Relaxed structures: Ta2Nb2Mn

Films of Ta2Nb2Mn were cut with (001), (110) or (101) faces. Each has the bulk's composition, and bare surfaces. Indices refer to the conventional cell of the ordered crystal (I4/mmm). The in-plane lattice was held at the bulk's, and all atoms relaxed.

Ta2Nb2Mn (I4/mmm), relaxed in r2SCAN+rVV10:
{"group": "I4/mmm", "cell": {"a": 3.164, "c": 16.272}, "sites": [["Mn", "2a", 0, 0, 0], ["Nb", "4e", 0, 0, 0.1993], ["Ta", "4e", 0, 0, 0.4088]]}

The (001) surface of Ta2Nb2Mn (I4/mmm), 8.1 Å film, relaxed in r2SCAN:
5
Lattice="3.1734 0 0 0 3.1734 0 0 0 19.4233" pbc="T T F"
Nb 1.587 1.587 6.522
Ta 0 0 8.221
Mn 1.587 1.587 9.712
Ta 0 0 11.202
Nb 1.587 1.587 12.902

The (001) surface of Ta2Nb2Mn (I4/mmm), 8.1 Å film, relaxed in PBEsol:
5
Lattice="3.1553 0 0 0 3.1553 0 0 0 19.4233" pbc="T T F"
Nb 1.578 1.578 6.556
Ta 0 0 8.229
Mn 1.578 1.578 9.712
Ta 0 0 11.194
Nb 1.578 1.578 12.867

The (001) surface of Ta2Nb2Mn (I4/mmm), 8.1 Å film, relaxed in r2SCAN+rVV10:
5
Lattice="3.1645 0 0 0 3.1645 0 0 0 19.4233" pbc="T T F"
Nb 1.582 1.582 6.521
Ta 0 0 8.225
Mn 1.582 1.582 9.712
Ta 0 0 11.198
Nb 1.582 1.582 12.902

The (110) surface of Ta2Nb2Mn (I4/mmm), 8.9 Å film, relaxed in r2SCAN:
20
Lattice="4.4878 0 0 -2.2439 8.1589 0 0 0 19.6935" pbc="T T F"
Nb 2.244 3.268 6.406
Nb 0 4.891 6.406
Ta 0 1.456 6.62
Ta 2.244 6.703 6.62
Mn 2.244 0 6.774
Mn 0 0 8.724
Ta 2.244 1.518 8.727
Nb 0 3.281 8.683
Nb 2.244 4.878 8.683
Ta 0 6.64 8.727
Mn 2.244 0 10.97
Ta 0 1.518 10.967
Nb 2.244 3.281 11.011
Nb 0 4.878 11.011
Ta 2.244 6.64 10.967
Mn 0 0 12.92
Ta 2.244 1.456 13.074
Ta 0 6.703 13.074
Nb 0 3.268 13.287
Nb 2.244 4.891 13.287

The (110) surface of Ta2Nb2Mn (I4/mmm), 8.9 Å film, relaxed in PBEsol:
20
Lattice="4.4622 0 0 -2.2311 8.0541 0 0 0 19.6935" pbc="T T F"
Nb 2.231 3.221 6.433
Nb 0 4.833 6.433
Ta 0 1.45 6.626
Ta 2.231 6.605 6.626
Mn 2.231 0 6.787
Mn 0 0 8.72
Ta 2.231 1.508 8.733
Nb 0 3.238 8.694
Nb 2.231 4.817 8.694
Ta 0 6.546 8.733
Mn 2.231 0 10.974
Ta 0 1.508 10.961
Nb 2.231 3.238 11
Nb 0 4.817 11
Ta 2.231 6.546 10.961
Mn 0 0 12.907
Ta 2.231 1.45 13.068
Ta 0 6.605 13.068
Nb 0 3.221 13.26
Nb 2.231 4.833 13.26

The (110) surface of Ta2Nb2Mn (I4/mmm), 8.9 Å film, relaxed in r2SCAN+rVV10:
20
Lattice="4.4753 0 0 -2.2376 8.1357 0 0 0 19.6935" pbc="T T F"
Nb 2.238 3.257 6.408
Nb 0 4.879 6.408
Ta 0 1.453 6.621
Ta 2.238 6.683 6.621
Mn 2.238 0 6.776
Mn 0 0 8.728
Ta 2.238 1.515 8.731
Nb 0 3.272 8.685
Nb 2.238 4.864 8.685
Ta 0 6.621 8.731
Mn 2.238 0 10.966
Ta 0 1.515 10.963
Nb 2.238 3.272 11.008
Nb 0 4.864 11.008
Ta 2.238 6.621 10.963
Mn 0 0 12.917
Ta 2.238 1.453 13.072
Ta 0 6.683 13.072
Nb 0 3.257 13.285
Nb 2.238 4.879 13.285

The (101) surface of Ta2Nb2Mn (I4/mmm), 12.4 Å film, relaxed in r2SCAN:
20
Lattice="3.1734 0 0 -1.5867 8.3117 0 0 0 24.8168" pbc="T T F"
Ta 1.587 0.763 6.716
Nb 1.587 4.702 7.119
Mn 1.587 7.774 7.945
Nb 0 2.621 8.182
Ta 0 5.929 9.003
Ta 1.587 0.593 9.648
Nb 1.587 3.898 10.134
Mn 1.587 7.078 10.903
Nb 0 1.992 11.487
Ta 0 5.313 12.094
Ta 0 8.238 12.722
Nb 1.587 3.247 13.33
Mn 1.587 6.473 13.914
Nb 0 1.342 14.683
Ta 0 4.647 15.169
Ta 0 7.622 15.814
Nb 1.587 2.619 16.635
Mn 1.587 5.777 16.872
Nb 0 0.537 17.698
Ta 0 4.476 18.101

The (101) surface of Ta2Nb2Mn (I4/mmm), 12.4 Å film, relaxed in PBEsol:
20
Lattice="3.1553 0 0 -1.5776 8.2072 0 0 0 24.8168" pbc="T T F"
Ta 1.578 0.76 6.74
Nb 1.578 4.645 7.153
Mn 1.578 7.681 7.962
Nb 0 2.591 8.215
Ta 0 5.848 9.024
Ta 1.578 0.594 9.661
Nb 1.578 3.85 10.152
Mn 1.578 6.985 10.913
Nb 0 1.963 11.492
Ta 0 5.236 12.097
Ta 0 8.145 12.72
Nb 1.578 3.21 13.325
Mn 1.578 6.395 13.904
Nb 0 1.324 14.665
Ta 0 4.58 15.156
Ta 0 7.532 15.793
Nb 1.578 2.582 16.602
Mn 1.578 5.7 16.855
Nb 0 0.528 17.664
Ta 0 4.413 18.076

The (101) surface of Ta2Nb2Mn (I4/mmm), 12.4 Å film, relaxed in r2SCAN+rVV10:
20
Lattice="3.1645 0 0 -1.5822 8.2881 0 0 0 24.8168" pbc="T T F"
Ta 1.582 0.758 6.724
Nb 1.582 4.698 7.124
Mn 1.582 7.744 7.954
Nb 0 2.611 8.19
Ta 0 5.912 9.016
Ta 1.582 0.59 9.654
Nb 1.582 3.884 10.14
Mn 1.582 7.058 10.906
Nb 0 1.986 11.488
Ta 0 5.296 12.096
Ta 0 8.217 12.721
Nb 1.582 3.239 13.329
Mn 1.582 6.455 13.911
Nb 0 1.34 14.677
Ta 0 4.634 15.163
Ta 0 7.601 15.801
Nb 1.582 2.614 16.626
Mn 1.582 5.769 16.863
Nb 0 0.527 17.692
Ta 0 4.467 18.093
